Relaxed structures: Cu2HgSiS4

In Cu2HgSiS4, one Cu atom in 8 was replaced by Ga, Sn or Sb. All runs used one cell of 32 atoms, in which the atoms and the lattice relaxed.

Ga substituting for Cu in Cu2HgSiS4 (Pmn21), 1 in 8, relaxed in r2SCAN:
32
Lattice="-0.0349 6.3664 6.261 0.0379 -6.3533 6.2476 7.9502 -0.0357 6.2563" pbc="T T T"
S 0.038 1.729 2.131
Cu 2.016 1.108 3.117
S 3.971 -1.773 5.274
S 1.715 1.058 5.411
Ga 1.98 -1.089 6.242
Si 0.1 -4.407 6.267
Cu 5.988 -1.139 6.255
Hg 4.159 2.18 6.309
S 5.68 -0.985 8.517
S 2.204 5.34 8.528
S 2.248 -1.028 8.551
S 4.012 -4.11 8.919
S 3.961 2.257 8.961
Hg 7.908 -2.159 9.216
Si 4.029 -2.016 9.349
Si 3.885 4.352 9.343
Cu 1.984 1.172 9.363
Cu 5.966 1.168 9.356
S 3.96 -1.711 11.456
S 6.365 -5.367 11.627
S 1.754 1.025 11.647
S 6.243 0.987 11.637
S 7.96 -2.292 12
S 7.924 4.05 12.056
Cu 1.977 -1.145 12.471
Cu 5.956 -1.147 12.488
Si 7.896 1.963 12.539
Hg 4.016 1.928 12.583
S 7.94 1.653 14.642
S 5.609 -0.999 14.778
Cu 5.94 1.143 15.631
Hg 7.768 -2.183 15.672

Ga substituting for Cu in Cu2HgSiS4 (Pmn21), 1 in 8, relaxed in PBEsol:
32
Lattice="-0.0307 6.3335 6.2021 0.0351 -6.3224 6.1908 7.8622 -0.0326 6.1994" pbc="T T T"
S 0.038 1.707 2.134
Cu 1.999 1.094 3.098
S 3.948 -1.79 5.236
S 1.738 1.072 5.361
Si 0.082 -4.388 6.204
Ga 1.95 -1.085 6.19
Cu 5.915 -1.129 6.203
Hg 4.093 2.214 6.23
S -0.004 1.683 8.329
S 5.641 -0.971 8.444
S 2.172 5.329 8.439
S 2.19 -1.021 8.504
S 3.97 -4.114 8.836
S 3.929 2.223 8.832
Hg 7.833 -2.175 9.14
Si 3.859 4.326 9.239
Si 3.988 -2.013 9.27
Cu 1.979 1.152 9.268
Cu 5.897 1.153 9.277
S 3.918 -1.696 11.388
S 6.235 -5.347 11.531
S 1.747 1.009 11.526
S 6.156 0.978 11.527
S 7.837 -2.271 11.867
S 7.831 4.065 11.923
Cu 1.944 -1.119 12.358
Cu 5.899 -1.125 12.38
Si 7.81 1.971 12.419
Hg 3.964 1.971 12.464
S 5.595 -0.986 14.643
Hg 7.697 -2.218 15.514
Cu 5.881 1.126 15.493

Ga substituting for Cu in Cu2HgSiS4 (Pmn21), 1 in 8, relaxed in r2SCAN+rVV10:
32
Lattice="-0.0404 6.3226 6.2348 0.0422 -6.3058 6.2176 7.9276 -0.0398 6.2274" pbc="T T T"
S 0.04 1.718 2.127
Cu 2.009 1.099 3.107
S 3.962 -1.758 5.253
S 1.715 1.062 5.385
Si 0.107 -4.372 6.236
Ga 1.974 -1.076 6.216
Cu 5.97 -1.143 6.224
Hg 4.151 2.145 6.285
S -0.01 1.671 8.35
S 2.231 -1.027 8.518
S 5.665 -0.976 8.475
S 2.182 5.298 8.49
S 4.003 -4.092 8.874
S 3.948 2.228 8.922
Hg 7.876 -2.15 9.184
Si 4.016 -2.003 9.309
Cu 1.976 1.163 9.321
Cu 5.951 1.167 9.311
Si 3.867 4.318 9.3
S 3.947 -1.7 11.412
S 6.355 -5.335 11.565
S 1.76 1.026 11.595
S 6.219 0.979 11.58
S 7.933 -2.268 11.941
S 7.896 4.032 11.996
Cu 1.974 -1.136 12.417
Cu 5.941 -1.148 12.429
Hg 4.012 1.926 12.527
Si 7.872 1.95 12.48
S 5.593 -0.989 14.706
Hg 7.74 -2.162 15.598
Cu 5.922 1.145 15.558

Sn substituting for Cu in Cu2HgSiS4 (Pmn21), 1 in 8, relaxed in r2SCAN:
32
Lattice="0.1237 6.5691 6.2971 0.0623 -6.6061 6.3352 7.8319 0.0178 6.4277" pbc="T T T"
S 0.062 1.877 2.056
Hg 0.051 -2.32 2.967
Cu 2.098 1.253 2.966
S 1.97 1.61 5.258
S 3.878 -1.941 5.361
Si 0.15 2.167 6.237
Sn 1.627 -0.881 6.354
Cu 5.734 -1.189 6.485
Hg 4.172 2.413 6.48
S 0.226 1.802 8.375
S 2.336 5.56 8.661
S 5.713 -1.016 8.777
S 2.356 -1.148 8.958
S 4.065 2.391 9.038
S 4.161 -4.187 9.064
Cu 2.156 1.13 9.468
Si 4.025 4.512 9.509
Cu 6.001 1.161 9.587
Si 4.112 -2.14 9.672
S 1.788 0.915 11.732
S 4.05 -1.819 11.798
S 6.419 0.98 11.843
S 6.093 -5.709 11.905
S 7.551 -2.679 11.962
S 7.818 4.286 12.246
Si 7.799 -4.672 12.667
Cu 2.006 -1.192 12.668
Hg 4.043 1.988 12.713
Cu 5.998 -1.116 12.786
S 5.817 -1.067 15.062
Cu 6.123 1.089 15.893
Hg 7.881 -2.366 15.996

Sn substituting for Cu in Cu2HgSiS4 (Pmn21), 1 in 8, relaxed in PBEsol:
32
Lattice="0.1086 6.4941 6.2253 0.0749 -6.5786 6.3126 7.727 -0.0224 6.3795" pbc="T T T"
S 0.057 1.825 2.071
Hg 0.064 -2.334 2.91
Cu 2.065 1.188 2.939
S 1.923 1.545 5.18
S 3.776 -1.92 5.342
Si 0.124 2.137 6.191
Cu 5.635 -1.204 6.421
Sn 1.462 -0.835 6.425
Hg 4.114 2.309 6.413
S 0.239 1.695 8.318
S 2.303 5.484 8.532
S 5.641 -1.037 8.691
S 4.107 -4.252 8.949
S 4.016 2.292 8.941
S 2.305 -1.187 8.955
Cu 2.145 1.068 9.419
Si 3.966 4.424 9.4
Cu 5.905 1.091 9.53
Si 4.074 -2.188 9.597
S 4.026 -1.915 11.736
S 1.88 0.893 11.683
S 6.051 -5.74 11.797
S 6.211 0.947 11.778
S 7.472 -2.713 11.858
S 7.709 4.222 12.163
Si 7.74 -4.694 12.613
Cu 2.016 -1.223 12.556
Hg 3.995 2.142 12.595
Cu 5.96 -1.16 12.674
S 5.77 -1.126 14.936
Cu 6.041 1.002 15.752
Hg 7.769 -2.439 15.902

Sn substituting for Cu in Cu2HgSiS4 (Pmn21), 1 in 8, relaxed in r2SCAN+rVV10:
32
Lattice="0.1284 6.5276 6.2647 0.0815 -6.5766 6.3149 7.7987 0.0032 6.4163" pbc="T T T"
S 0.074 1.862 2.048
Hg 0.057 -2.302 2.94
Cu 2.103 1.239 2.943
S 1.972 1.603 5.22
S 3.825 -1.927 5.363
Si 0.157 2.153 6.209
Sn 1.578 -0.854 6.358
Cu 5.682 -1.201 6.471
Hg 4.158 2.377 6.47
S 0.254 1.778 8.34
S 2.338 5.523 8.612
S 5.702 -1.011 8.751
S 2.363 -1.172 8.924
S 4.181 -4.189 9.023
S 4.063 2.358 9.015
Cu 2.169 1.095 9.423
Si 4.01 4.477 9.478
Si 4.12 -2.149 9.645
Cu 5.984 1.149 9.567
S 1.823 0.894 11.683
S 4.053 -1.832 11.766
S 6.388 0.954 11.812
S 6.09 -5.706 11.867
S 7.542 -2.685 11.916
S 7.776 4.251 12.211
Si 7.793 -4.671 12.634
Cu 2.013 -1.208 12.618
Cu 5.999 -1.138 12.747
Hg 4.04 1.996 12.658
S 5.822 -1.082 15.014
Cu 6.134 1.061 15.84
Hg 7.867 -2.375 15.952

Sb substituting for Cu in Cu2HgSiS4 (Pmn21), 1 in 8, relaxed in r2SCAN (doubtful: the cells may differ in a second way, such as a distortion that only some of them made, so their differences needn't come from the stated change):
32
Lattice="0.1135 6.4363 6.418 -0.0111 -6.5906 6.5769 7.6393 -0.004 6.5607" pbc="T T T"
Hg 0.037 -2.279 3.043
Cu 1.946 1.217 3.118
S 4.047 -1.325 4.989
S 1.648 1.158 5.419
Hg 3.721 2.14 6.528
Sb 2.247 -1.699 6.747
Cu 5.644 -1.133 6.724
S 0.143 1.744 8.581
S 7.637 1.838 8.652
S 2.218 5.457 8.69
S 5.448 -1.1 9.031
S 3.87 2.305 9.123
Si 3.969 4.442 9.438
S 3.953 -4.33 9.493
S 2.1 -1.263 9.48
Cu 2.023 1.044 9.807
Cu 5.732 1.108 9.842
Si 3.885 -2.284 10.037
S 1.759 0.814 12.094
S 3.984 -2.032 12.157
S 5.881 1.063 12.18
S 5.916 -5.583 12.268
S 7.623 -2.551 12.335
S 7.644 4.137 12.512
Cu 1.966 -1.295 12.998
Cu 5.911 -1.122 12.959
Si 7.641 2.024 12.98
Si 7.626 -4.626 13.065
Hg 3.798 2.393 13.172
S 5.711 -1.164 15.225
Cu 5.981 0.897 16.326
Hg 7.435 -2.529 16.567

Sb substituting for Cu in Cu2HgSiS4 (Pmn21), 1 in 8, relaxed in PBEsol (doubtful: the cells may differ in a second way, such as a distortion that only some of them made, so their differences needn't come from the stated change):
32
Lattice="0.0752 6.3588 6.3531 -0.0216 -6.5229 6.5223 7.5424 -0.0256 6.4721" pbc="T T T"
Hg 0.032 -2.284 3.082
Cu 1.913 1.162 3.099
S 3.964 -1.202 4.89
S 1.627 1.114 5.369
Hg 3.707 2.095 6.442
Si -0.002 -4.542 6.452
Cu 5.473 -1.216 6.631
Sb 2.28 -1.618 6.727
S 0.102 1.699 8.529
S 7.535 1.774 8.568
S 2.118 5.377 8.576
S 5.368 -1.112 8.911
S 3.795 2.213 9.018
Si 3.879 4.356 9.307
S 3.879 -4.341 9.368
S 2.001 -1.262 9.421
Cu 1.962 1.019 9.71
Cu 5.648 1.058 9.714
Si 3.804 -2.294 9.926
S 1.749 0.823 11.98
S 5.762 1.015 12.018
S 5.845 -5.563 12.124
S 3.89 -2.031 12.054
S 7.532 -2.481 12.212
S 7.492 4.094 12.363
Cu 1.886 -1.279 12.849
Cu 5.81 -1.126 12.815
Si 7.52 1.977 12.833
Hg 3.763 2.388 13.018
S 5.612 -1.163 15.053
Cu 5.857 0.855 16.162
Hg 7.274 -2.561 16.386

Sb substituting for Cu in Cu2HgSiS4 (Pmn21), 1 in 8, relaxed in r2SCAN+rVV10 (doubtful: the cells may differ in a second way, such as a distortion that only some of them made, so their differences needn't come from the stated change):
32
Lattice="0.0791 6.3489 6.3941 -0.0085 -6.5386 6.59 7.575 -0.044 6.5365" pbc="T T T"
Hg 0.024 -2.27 3.105
Cu 1.923 1.174 3.092
S 3.997 -1.307 4.937
S 1.598 1.118 5.377
S 0.047 -2.472 5.812
Si 0.013 -4.558 6.515
Hg 3.676 2.055 6.495
Cu 5.534 -1.175 6.719
Sb 2.31 -1.628 6.808
S 0.132 1.689 8.559
S 7.567 1.764 8.613
S 2.145 5.353 8.636
S 5.378 -1.134 9.015
S 3.812 2.213 9.076
Si 3.895 4.348 9.375
S 3.926 -4.354 9.477
S 2.013 -1.328 9.51
Cu 1.989 0.977 9.794
Cu 5.671 1.061 9.819
Si 3.824 -2.318 10.032
S 3.941 -2.067 12.145
S 1.756 0.796 12.081
S 5.787 1.007 12.14
S 5.889 -5.561 12.24
S 7.534 4.058 12.486
Cu 5.869 -1.16 12.922
Si 7.551 1.948 12.943
Cu 1.929 -1.317 12.966
Hg 3.76 2.35 13.159
S 5.639 -1.216 15.175
Cu 5.928 0.82 16.3
Hg 7.268 -2.6 16.579

Sb substituting for Cu in Cu2HgSiS4 (Pmn21), 1 in 8, relaxed in HISS (doubtful: the cells may differ in a second way, such as a distortion that only some of them made, so their differences needn't come from the stated change):
32
Lattice="0.1258 6.5069 6.4166 -0.0076 -6.6856 6.5982 7.5924 -0.0096 6.5802" pbc="T T T"
Hg 0.034 -2.307 2.978
Cu 1.919 1.22 3.164
S 3.987 -1.373 5.004
S 1.66 1.172 5.494
S 0.025 -2.667 5.741
Hg 3.71 2.186 6.532
Sb 2.217 -1.811 6.705
Cu 5.65 -1.137 6.751
S 0.136 1.823 8.569
S 7.583 1.914 8.659
S 2.208 5.491 8.719
S 5.426 -1.153 9.097
S 3.852 2.391 9.1
S 3.916 -4.345 9.474
S 2.125 -1.281 9.5
Si 3.95 4.494 9.451
Cu 2.019 1.071 9.84
Cu 5.684 1.108 9.882
Si 3.868 -2.325 10.064
S 3.991 -2.135 12.169
S 1.768 0.799 12.158
S 5.87 -5.661 12.346
S 5.841 1.087 12.257
S 7.59 4.12 12.47
Cu 1.965 -1.355 13.009
Cu 5.898 -1.152 13
Si 7.599 2.05 13.006
Si 7.582 -4.707 13.111
Hg 3.749 2.353 13.205
S 5.701 -1.234 15.303
Cu 5.926 0.89 16.373
Hg 7.509 -2.543 16.543

Sb substituting for Cu in Cu2HgSiS4 (Pmn21), 1 in 8, relaxed in HSE06 (doubtful: the cells may differ in a second way, such as a distortion that only some of them made, so their differences needn't come from the stated change):
32
Lattice="0.126 6.5295 6.4344 -0.009 -6.6957 6.6033 7.6412 -0.0027 6.5908" pbc="T T T"
Hg 0.038 -2.316 2.982
Cu 1.939 1.233 3.171
S 4.019 -1.344 5.021
S 1.675 1.172 5.504
Hg 3.741 2.213 6.545
Sb 2.214 -1.793 6.724
Cu 5.674 -1.151 6.753
S 0.135 1.816 8.596
S 7.639 1.905 8.683
S 2.228 5.522 8.739
S 5.463 -1.137 9.098
S 3.88 2.395 9.137
S 3.946 -4.356 9.5
S 2.141 -1.27 9.497
Si 3.978 4.515 9.482
Cu 2.026 1.085 9.851
Cu 5.731 1.124 9.893
Si 3.897 -2.32 10.071
S 4.007 -2.103 12.189
S 1.77 0.806 12.164
S 7.638 -2.664 12.345
S 5.886 1.093 12.268
S 5.905 -5.673 12.359
S 7.645 4.152 12.505
Cu 1.973 -1.344 13.033
Cu 5.929 -1.142 13.021
Si 7.651 2.062 13.029
Si 7.627 -4.711 13.124
Hg 3.773 2.39 13.223
S 5.735 -1.213 15.324
Cu 5.966 0.905 16.403
Hg 7.542 -2.552 16.571
